Relaxed structures: CsAu2F7

Films of CsAu2F7 with (001) faces were cut to different thicknesses. Each has the bulk's composition, and bare surfaces. The in-plane lattice was held at the bulk's, and all atoms relaxed.

CsAu2F7 (C2/c), relaxed in HSE06:
{"group": "C2/c", "cell": {"a": 11.556, "b": 11.018, "c": 7.688, "beta": 123.04}, "sites": [["Au", "8f", 0.1838, 0.4039, 0.3545], ["Cs", "4e", 0, 0.1897, 0.75], ["F", "4e", 0, 0.3286, 0.25], ["F", "8f", 0.1364, 0.4537, 0.9445], ["F", "8f", 0.139, 0.0322, 0.5458], ["F", "8f", 0.232, 0.26, 0.2681]]}

CsAu2F7 (C2/c), relaxed in PBEsol:
{"group": "C2/c", "cell": {"a": 11.405, "b": 10.746, "c": 7.557, "beta": 123.8}, "sites": [["Au", "8f", 0.1846, 0.4004, 0.3528], ["Cs", "4e", 0, 0.1916, 0.75], ["F", "4e", 0, 0.3181, 0.25], ["F", "8f", 0.1351, 0.0316, 0.5473], ["F", "8f", 0.1366, 0.4546, 0.9485], ["F", "8f", 0.2333, 0.2533, 0.2605]]}

CsAu2F7 (C2/c), relaxed in r2SCAN:
{"group": "C2/c", "cell": {"a": 11.447, "b": 10.78, "c": 7.474, "beta": 125.02}, "sites": [["Au", "8f", 0.1865, 0.3994, 0.3534], ["Cs", "4e", 0, 0.193, 0.75], ["F", "4e", 0, 0.3183, 0.25], ["F", "8f", 0.1327, 0.0331, 0.5484], ["F", "8f", 0.1411, 0.4539, 0.9486], ["F", "8f", 0.233, 0.2507, 0.2621]]}

CsAu2F7 (C2/c), relaxed in r2SCAN+D3(BJ)-ATM:
{"group": "C2/c", "cell": {"a": 11.4, "b": 10.679, "c": 7.446, "beta": 125.41}, "sites": [["Au", "8f", 0.1872, 0.3981, 0.353], ["Cs", "4e", 0, 0.1935, 0.75], ["F", "4e", 0, 0.3156, 0.25], ["F", "8f", 0.131, 0.0336, 0.5483], ["F", "8f", 0.1421, 0.4541, 0.9494], ["F", "8f", 0.2335, 0.2482, 0.2606]]}

The (001) surface of CsAu2F7 (C2/c), 6.3 Å film, relaxed in HSE06:
20
Lattice="7.9942 0.0511 0 -0.4251 7.9831 0 0 0 18.6849" pbc="T T F"
F 2.203 5.032 6.386
F 0.933 7.448 6.392
Au 2.559 6.776 7.066
F 3.37 0.54 7.759
Cs 0.78 2.364 7.836
F 4.332 6.172 7.785
F 6.701 4.794 7.879
Au 4.917 4.375 8.411
F 5.539 2.698 9.013
F 3.14 3.954 8.973
F 7.345 0.329 9.672
F 1.325 7.005 9.712
Au 7.542 6.635 10.274
Cs 4.109 0.612 10.849
F 5.758 6.216 10.806
F 1.52 2.435 10.926
F 0.133 4.786 10.9
Au 1.906 4.183 11.619
F 3.532 3.511 12.293
F 2.262 5.927 12.299

The (001) surface of CsAu2F7 (C2/c), 6.3 Å film, relaxed in PBEsol:
20
Lattice="7.8353 0.0006 0 -0.4661 7.8214 0 0 0 18.6849" pbc="T T F"
F 2.161 4.867 6.439
F 0.819 7.266 6.469
Au 2.478 6.628 7.125
F 3.302 0.573 7.813
F 4.286 6.092 7.807
Cs 0.761 2.304 7.854
F 6.633 4.681 7.871
Au 4.839 4.277 8.425
F 5.459 2.582 9.02
F 3.054 3.873 9.009
F 7.151 0.302 9.665
F 1.254 6.833 9.676
Au 7.304 6.43 10.26
Cs 4.014 0.58 10.831
F 5.51 6.025 10.813
F 1.472 2.311 10.872
F 0.022 4.614 10.878
Au 1.83 4.078 11.56
F 3.489 3.439 12.216
F 2.148 5.838 12.246

The (001) surface of CsAu2F7 (C2/c), 6.3 Å film, relaxed in r2SCAN:
20
Lattice="7.8664 0.0014 0 -0.4671 7.8525 0 0 0 18.6849" pbc="T T F"
F 0.931 7.252 6.384
F 2.227 4.83 6.621
Au 2.531 6.637 7.192
F 3.354 0.591 7.774
Cs 0.763 2.275 7.87
F 6.646 4.783 7.884
F 4.252 6.104 8.088
Au 4.899 4.249 8.482
F 5.599 2.53 8.888
F 3.167 3.696 9.115
F 1.16 7.052 9.57
F 7.061 0.367 9.797
Au 7.294 6.501 10.203
F 0.075 4.645 10.597
Cs 4.03 0.621 10.815
F 5.547 5.967 10.801
F 1.44 2.306 10.911
Au 1.796 4.112 11.492
F 2.099 5.919 12.064
F 3.395 3.497 12.301

The (001) surface of CsAu2F7 (C2/c), 6.3 Å film, relaxed in r2SCAN+D3(BJ)-ATM:
20
Lattice="7.8189 -0.0156 0 -0.4813 7.804 0 0 0 18.6849" pbc="T T F"
F 0.919 7.211 6.381
F 2.22 4.793 6.633
Au 2.515 6.603 7.2
F 3.347 0.607 7.778
Cs 0.751 2.255 7.86
F 6.613 4.747 7.869
F 4.229 6.076 8.107
Au 4.871 4.215 8.483
F 5.567 2.493 8.876
F 3.143 3.666 9.129
F 1.134 7.005 9.555
F 7.01 0.359 9.809
Au 7.225 6.441 10.202
F 0.048 4.596 10.578
Cs 4.008 0.613 10.825
F 5.483 5.91 10.816
F 1.411 2.261 10.907
Au 1.762 4.068 11.485
F 2.057 5.878 12.052
F 3.359 3.461 12.304

The (001) surface of CsAu2F7 (C2/c), 9.4 Å film, relaxed in HSE06:
30
Lattice="7.9942 0.0511 0 -0.4251 7.9831 0 0 0 21.8248" pbc="T T F"
F 2.172 5.013 6.401
F 0.917 7.441 6.364
Au 2.538 6.768 7.05
F 3.36 0.54 7.711
Cs 0.776 2.325 7.81
F 6.672 4.778 7.797
F 4.304 6.159 7.778
Au 4.901 4.353 8.364
F 5.545 2.674 8.934
F 3.138 3.92 8.971
F 7.213 0.274 9.567
F 1.239 7.092 9.659
Au 7.485 6.63 10.222
F 5.727 6.099 10.777
Cs 4.2 0.689 10.912
F 0.148 4.822 10.912
F 1.516 2.484 11.047
Au 1.94 4.27 11.603
F 2.349 6.047 12.165
F 3.607 3.672 12.257
F 6.102 2.15 12.89
F 7.063 7.804 12.854
Au 7.816 1.607 13.461
F 1.661 1.067 14.047
F 0.14 3.348 14.028
Cs 5.613 5.351 14.015
F 3.676 7.825 14.114
Au 1.949 7.324 14.775
F 0.218 6.854 15.424
F 2.716 5.746 15.46

The (001) surface of CsAu2F7 (C2/c), 9.4 Å film, relaxed in PBEsol:
30
Lattice="7.8353 0.0006 0 -0.4661 7.8214 0 0 0 21.8248" pbc="T T F"
F 2.106 4.864 6.477
F 0.778 7.275 6.475
Au 2.435 6.635 7.134
F 3.272 0.586 7.796
F 6.58 4.67 7.816
F 4.24 6.092 7.818
Cs 0.733 2.285 7.865
Au 4.798 4.269 8.406
F 5.433 2.574 8.979
F 3.025 3.863 9.035
F 7.043 0.249 9.597
F 1.186 6.902 9.66
Au 7.258 6.419 10.243
F 5.484 5.917 10.818
Cs 4.099 0.635 10.912
F 0.031 4.633 10.912
F 1.454 2.331 11.006
Au 1.85 4.132 11.582
F 3.539 3.55 12.228
F 2.228 5.92 12.164
F 5.955 2.081 12.846
F 6.92 7.576 12.79
Au 7.686 1.549 13.419
F 1.704 1.099 14.006
F 0.144 3.35 14.008
Cs 5.481 5.194 13.96
F 3.634 7.628 14.029
Au 1.886 7.152 14.69
F 2.625 5.535 15.349
F 0.139 6.717 15.348

The (001) surface of CsAu2F7 (C2/c), 9.4 Å film, relaxed in r2SCAN:
30
Lattice="7.8664 0.0014 0 -0.4671 7.8525 0 0 0 21.8248" pbc="T T F"
F 0.899 7.226 6.476
F 2.199 4.805 6.67
Au 2.51 6.606 7.258
F 3.337 0.554 7.847
Cs 0.773 2.243 7.88
F 6.648 4.747 7.923
F 4.245 6.066 8.115
Au 4.896 4.213 8.507
F 5.609 2.498 8.906
F 3.162 3.658 9.136
F 7.052 0.252 9.632
F 1.169 6.966 9.687
Au 7.275 6.447 10.256
F 5.506 5.904 10.818
Cs 4.133 0.656 10.912
F 0.036 4.656 10.912
F 1.423 2.338 11.007
Au 1.861 4.136 11.568
F 2.275 5.924 12.138
F 3.556 3.546 12.193
F 6.72 7.718 12.689
F 5.884 2.239 12.919
Au 7.638 1.63 13.317
F 1.66 1.089 13.71
F 0.201 3.408 13.901
Cs 5.451 5.249 13.945
F 3.612 7.708 13.978
Au 1.836 7.241 14.567
F 0.056 6.824 15.155
F 2.551 5.67 15.348

The (001) surface of CsAu2F7 (C2/c), 9.4 Å film, relaxed in r2SCAN+D3(BJ)-ATM:
30
Lattice="7.8189 -0.0156 0 -0.4813 7.804 0 0 0 21.8248" pbc="T T F"
F 0.882 7.162 6.491
F 2.201 4.751 6.686
Au 2.498 6.555 7.273
F 3.329 0.554 7.858
Cs 0.767 2.217 7.881
F 6.63 4.697 7.921
F 4.237 6.027 8.13
Au 4.88 4.171 8.518
F 5.587 2.454 8.915
F 3.147 3.625 9.154
F 7.006 0.237 9.643
F 1.147 6.898 9.684
Au 7.204 6.379 10.264
F 5.435 5.848 10.836
Cs 4.102 0.638 10.912
F 0 4.599 10.912
F 1.405 2.294 10.989
Au 1.829 4.092 11.56
F 2.227 5.881 12.14
F 3.528 3.513 12.181
F 6.66 7.666 12.671
F 5.826 2.229 12.91
Au 7.582 1.625 13.307
F 1.655 1.109 13.695
F 0.184 3.419 13.904
Cs 5.395 5.207 13.944
F 3.583 7.666 13.966
Au 1.804 7.209 14.552
F 0.021 6.805 15.139
F 2.506 5.632 15.334

The (001) surface of CsAu2F7 (C2/c), 12.6 Å film, relaxed in HSE06:
40
Lattice="7.9942 0.0511 0 -0.4251 7.9831 0 0 0 24.9646" pbc="T T F"
F 2.225 5.01 6.349
F 0.961 7.432 6.33
Au 2.585 6.762 7.01
F 3.402 0.531 7.681
F 6.725 4.777 7.743
F 4.354 6.157 7.731
Cs 0.824 2.331 7.751
Au 4.955 4.348 8.31
F 5.601 2.666 8.87
F 3.194 3.911 8.917
F 7.267 0.277 9.487
F 1.291 7.083 9.654
Au 7.518 6.638 10.177
F 5.745 6.122 10.69
Cs 4.259 0.693 10.843
F 0.163 4.842 10.907
F 1.544 2.51 10.965
Au 1.966 4.282 11.562
F 3.633 3.665 12.192
F 2.376 6.043 12.18
F 6.147 2.287 12.773
F 6.979 7.892 12.785
Au 7.814 1.669 13.403
F 0.242 3.391 14
F 1.622 1.059 14.058
Cs 5.521 5.258 14.122
F 3.609 7.813 14.275
Au 1.836 7.296 14.787
F 0.069 6.801 15.311
F 2.512 5.675 15.478
F 6.586 2.04 16.047
F 4.178 3.285 16.094
Au 4.824 1.603 16.654
F 3.055 1.174 17.221
Cs 0.961 3.569 17.214
F 5.001 7.778 17.234
F 6.378 5.42 17.283
Au 6.769 7.172 17.955
F 7.555 0.941 18.616
F 0.399 6.451 18.635

The (001) surface of CsAu2F7 (C2/c), 12.6 Å film, relaxed in PBEsol:
40
Lattice="7.8353 0.0006 0 -0.4661 7.8214 0 0 0 24.9646" pbc="T T F"
F 2.107 4.923 6.464
F 0.774 7.33 6.502
Au 2.44 6.687 7.137
F 3.281 0.633 7.812
F 6.592 4.713 7.799
F 4.255 6.142 7.79
Cs 0.741 2.342 7.853
Au 4.808 4.321 8.39
F 5.436 2.625 8.969
F 3.032 3.927 9.019
F 7.051 0.292 9.566
F 1.199 6.946 9.692
Au 7.257 6.467 10.237
F 5.472 5.966 10.773
Cs 4.124 0.676 10.898
F 0.025 4.693 10.938
F 1.454 2.392 10.959
Au 1.854 4.18 11.568
F 3.546 3.577 12.185
F 2.241 5.954 12.196
F 6.002 2.192 12.779
F 6.841 7.636 12.768
Au 7.695 1.588 13.397
F 1.689 1.075 14.027
F 0.26 3.376 14.005
Cs 5.425 5.093 14.067
F 3.61 7.624 14.192
Au 1.825 7.123 14.728
F 0.048 6.643 15.272
F 2.497 5.477 15.399
F 6.517 1.841 15.945
F 4.112 3.143 15.995
Au 4.741 1.447 16.575
Cs 0.973 3.426 17.112
F 2.957 1.056 17.165
F 6.268 5.136 17.152
F 4.828 7.448 17.174
Au 6.643 6.903 17.828
F 7.442 0.845 18.5
F 0.473 6.26 18.463

The (001) surface of CsAu2F7 (C2/c), 12.6 Å film, relaxed in r2SCAN:
40
Lattice="7.8664 0.0014 0 -0.4671 7.8525 0 0 0 24.9646" pbc="T T F"
F 0.913 7.229 6.497
F 2.208 4.808 6.711
Au 2.516 6.61 7.296
F 3.34 0.56 7.88
Cs 0.778 2.25 7.918
F 6.654 4.769 7.971
F 4.241 6.072 8.179
Au 4.906 4.219 8.546
F 5.624 2.501 8.918
F 3.174 3.647 9.164
F 7.079 0.257 9.693
F 1.197 6.965 9.738
Au 7.302 6.45 10.313
Cs 4.162 0.639 10.924
F 5.533 5.911 10.873
F 1.458 2.335 11.04
F 0.068 4.658 10.958
Au 1.895 4.133 11.602
F 3.587 3.525 12.214
F 2.313 5.919 12.183
F 6 2.268 12.75
F 6.807 7.726 12.782
Au 7.692 1.659 13.363
F 0.263 3.456 13.925
F 1.653 1.133 14.007
Cs 5.425 5.154 14.04
F 3.587 7.734 14.092
Au 1.818 7.195 14.652
F 0.057 6.679 15.226
F 2.508 5.536 15.272
F 6.413 2.146 15.801
F 3.963 3.291 16.046
Au 4.681 1.574 16.419
F 4.879 7.573 16.786
F 2.933 1.023 16.994
Cs 0.943 3.541 17.046
F 6.247 5.233 17.085
Au 6.605 7.035 17.669
F 7.38 0.985 18.253
F 0.341 6.415 18.468

The (001) surface of CsAu2F7 (C2/c), 12.6 Å film, relaxed in r2SCAN+D3(BJ)-ATM:
40
Lattice="7.8189 -0.0156 0 -0.4813 7.804 0 0 0 24.9646" pbc="T T F"
F 0.932 7.145 6.517
F 2.245 4.734 6.744
Au 2.536 6.54 7.324
F 3.36 0.543 7.904
Cs 0.798 2.204 7.933
F 6.663 4.7 7.986
F 4.259 6.016 8.214
Au 4.915 4.158 8.575
F 5.627 2.439 8.945
F 3.185 3.596 9.204
F 7.053 0.235 9.724
F 1.192 6.888 9.743
Au 7.251 6.372 10.332
Cs 4.146 0.609 10.937
F 5.482 5.845 10.904
F 1.456 2.273 11.035
F 0.051 4.586 10.957
Au 1.878 4.072 11.606
F 3.568 3.472 12.229
F 2.279 5.86 12.191
F 5.949 2.263 12.736
F 6.756 7.679 12.773
Au 7.639 1.663 13.359
F 0.242 3.478 13.929
F 1.647 1.165 14.008
Cs 5.371 5.127 14.028
F 3.553 7.695 14.06
Au 1.785 7.168 14.633
F 2.463 5.5 15.24
F 0.025 6.667 15.222
F 6.332 2.139 15.761
F 3.89 3.297 16.02
Au 4.601 1.577 16.389
F 4.777 7.524 16.751
F 2.854 1.036 16.979
Cs 0.9 3.547 17.031
F 6.156 5.192 17.061
Au 6.5 6.999 17.64
F 7.272 1.002 18.221
F 0.284 6.41 18.447
